Relaxed structures: Mo3S4Te2

In Mo3S4Te2, every Mo atom was replaced by Sn or Re. Each began in the structure of Mo3S4Te2, and the atoms and the lattice relaxed within its symmetry.

Mo3S4Te2 (P3m1), unstable to distortion according to a learned potential, relaxed in SCAN+rVV10 (VASP):
{"group": "P3m1", "cell": {"a": 3.266, "c": 20.226}, "sites": [["Mo", "1a", 0, 0, 0.0014], ["Mo", "1a", 0, 0, 0.363], ["Mo", "1b", "1/3", "2/3", 0.667], ["S", "1a", 0, 0, 0.5917], ["S", "1a", 0, 0, 0.7424], ["S", "1b", "1/3", "2/3", 0.2879], ["S", "1b", "1/3", "2/3", 0.4384], ["Te", "1b", "1/3", "2/3", 0.0952], ["Te", "1b", "1/3", "2/3", 0.9074]]}

Sn3S4Te2 (P3m1), unstable to distortion according to a learned potential, relaxed in r2SCAN+D3(BJ) (VASP):
{"group": "P3m1", "cell": {"a": 3.619, "c": 20.338}, "sites": [["S", "1a", 0, 0, 0.5831], ["S", "1a", 0, 0, 0.7406], ["S", "1b", "1/3", "2/3", 0.2883], ["S", "1b", "1/3", "2/3", 0.4454], ["Sn", "1a", 0, 0, 0.0027], ["Sn", "1a", 0, 0, 0.3673], ["Sn", "1b", "1/3", "2/3", 0.6613], ["Te", "1b", "1/3", "2/3", 0.1102], ["Te", "1b", "1/3", "2/3", 0.8954]]}

Sn3S4Te2 (P3m1), unstable to distortion according to a learned potential, relaxed in rev-vdW-DF2 (VASP):
{"group": "P3m1", "cell": {"a": 3.638, "c": 19.973}, "sites": [["S", "1a", 0, 0, 0.5778], ["S", "1a", 0, 0, 0.7409], ["S", "1b", "1/3", "2/3", 0.2885], ["S", "1b", "1/3", "2/3", 0.451], ["Sn", "1a", 0, 0, 0.0024], ["Sn", "1a", 0, 0, 0.3701], ["Sn", "1b", "1/3", "2/3", 0.6587], ["Te", "1b", "1/3", "2/3", 0.116], ["Te", "1b", "1/3", "2/3", 0.8888]]}

Sn3S4Te2 (P3m1), unstable to distortion according to a learned potential, relaxed in SCAN+rVV10 (VASP):
{"group": "P3m1", "cell": {"a": 3.612, "c": 20.311}, "sites": [["S", "1a", 0, 0, 0.5807], ["S", "1a", 0, 0, 0.7388], ["S", "1b", "1/3", "2/3", 0.2888], ["S", "1b", "1/3", "2/3", 0.4466], ["Sn", "1a", 0, 0, 0.0044], ["Sn", "1a", 0, 0, 0.3681], ["Sn", "1b", "1/3", "2/3", 0.6592], ["Te", "1b", "1/3", "2/3", 0.1126], ["Te", "1b", "1/3", "2/3", 0.8952]]}

Re3S4Te2 (P3m1), unstable to distortion according to a learned potential, relaxed in rev-vdW-DF2 (VASP):
{"group": "P3m1", "cell": {"a": 3.318, "c": 19.529}, "sites": [["Re", "1a", 0, 0, 0.0009], ["Re", "1a", 0, 0, 0.365], ["Re", "1b", "1/3", "2/3", 0.6653], ["S", "1a", 0, 0, 0.591], ["S", "1a", 0, 0, 0.7399], ["S", "1b", "1/3", "2/3", 0.2907], ["S", "1b", "1/3", "2/3", 0.4394], ["Te", "1b", "1/3", "2/3", 0.1001], ["Te", "1b", "1/3", "2/3", 0.9021]]}

Re3S4Te2 (P3m1), unstable to distortion according to a learned potential, relaxed in SCAN+rVV10 (VASP):
{"group": "P3m1", "cell": {"a": 3.308, "c": 19.669}, "sites": [["Re", "1a", 0, 0, 0.3655], ["Re", "1a", 0, 0, 0.9995], ["Re", "1b", "1/3", "2/3", 0.6662], ["S", "1a", 0, 0, 0.594], ["S", "1a", 0, 0, 0.7387], ["S", "1b", "1/3", "2/3", 0.2932], ["S", "1b", "1/3", "2/3", 0.4379], ["Te", "1b", "1/3", "2/3", 0.0957], ["Te", "1b", "1/3", "2/3", 0.9037]]}

Sn3S4Te2 (P3m1), held on the lattice of Mo3S4Te2, relaxed in r2SCAN+D3(BJ) (VASP):
{"group": "P3m1", "cell": {"a": 3.279, "c": 20.014}, "sites": [["S", "1a", 0, 0, 0.5746], ["S", "1a", 0, 0, 0.7385], ["S", "1b", "1/3", "2/3", 0.2889], ["S", "1b", "1/3", "2/3", 0.4526], ["Sn", "1a", 0, 0, 0.0038], ["Sn", "1a", 0, 0, 0.3714], ["Sn", "1b", "1/3", "2/3", 0.6559], ["Te", "1b", "1/3", "2/3", 0.133], ["Te", "1b", "1/3", "2/3", 0.8756]]}

Sn3S4Te2 (P3m1), held on the lattice of Mo3S4Te2, relaxed in rev-vdW-DF2 (VASP):
{"group": "P3m1", "cell": {"a": 3.281, "c": 20.012}, "sites": [["S", "1a", 0, 0, 0.5731], ["S", "1a", 0, 0, 0.742], ["S", "1b", "1/3", "2/3", 0.2869], ["S", "1b", "1/3", "2/3", 0.4549], ["Sn", "1a", 0, 0, 0.0029], ["Sn", "1a", 0, 0, 0.3715], ["Sn", "1b", "1/3", "2/3", 0.6566], ["Te", "1b", "1/3", "2/3", 0.1346], ["Te", "1b", "1/3", "2/3", 0.8718]]}

Sn3S4Te2 (P3m1), held on the lattice of Mo3S4Te2, relaxed in SCAN+rVV10 (VASP):
{"group": "P3m1", "cell": {"a": 3.267, "c": 20.231}, "sites": [["S", "1a", 0, 0, 0.5752], ["S", "1a", 0, 0, 0.7383], ["S", "1b", "1/3", "2/3", 0.289], ["S", "1b", "1/3", "2/3", 0.4517], ["Sn", "1a", 0, 0, 0.0043], ["Sn", "1a", 0, 0, 0.3712], ["Sn", "1b", "1/3", "2/3", 0.6559], ["Te", "1b", "1/3", "2/3", 0.1337], ["Te", "1b", "1/3", "2/3", 0.8751]]}
